Computed properties of SrCaCu3O5 (Imm2)

This crystal was modelled from Sr2Cu3O5 (Immm) by replacing 50% of the Sr by Ca in an ordered pattern.

Structure relaxed by PBEsol in the program VASP. Relaxed separately: the machine-learned potential MACE-MPA-0.

Computing times, on virtual CPUs of a shared server
Method | k-points | One run
PBEsol (VASP) | 8×8×8 | 2.5 min on 4 CPUs
MACE-MPA-0 | n/a | under 1 s on 1 CPU
One run is the wall time to compute the 10-atom cell from scratch, at fixed geometry with those k-points, plus any analysis of its bands, orbitals and charges, which differs between methods.

A machine-learned potential finds that this structure, once disturbed, distorts and gains at least 17 meV per atom. The density of states is a broadened average over interpolated bands, and can be 20% or more from the value at the Fermi level itself. The orbitals' densities at the program's own Fermi level add up to more than the PBEsol density of states. Two such values in three are over 10% too low, and some by half.

data_SrCaCu3O5
_symmetry_space_group_name_H-M 'Imm2'
_symmetry_Int_Tables_number 44
_cell_length_a 3.272
_cell_length_b 3.884
_cell_length_c 18.397
_cell_angle_alpha 90
_cell_angle_beta 90
_cell_angle_gamma 90
loop_
_atom_site_label
_atom_site_fract_x
_atom_site_fract_y
_atom_site_fract_z
O1 0 0 0.8969
O2 0 0 0.1044
O3 0 0.5 0.0053
O4 0 0.5 0.2114
O5 0.5 0 0.2828
Cu1 0 0 0.0015
Cu2 0 0 0.2094
Cu3 0 0 0.7883
Ca1 0 0 0.6045
Sr1 0 0 0.3956

At 0 K, MACE-MPA-0 finds it unstable, with imaginary vibration at the zone centre (down to 113i cm⁻¹).

Property | PBEsol | MACE-MPA-0
Formation energy (eV/atom) | −1.541 | −1.592
Volume per atom (Å³) | 11.69 | 12.17
Density of states within 0.4 eV of E_F (states/eV per atom) | 0.44 | n/a

It has no band gap in PBEsol, and the states at the Fermi level are mainly Cu d and O p.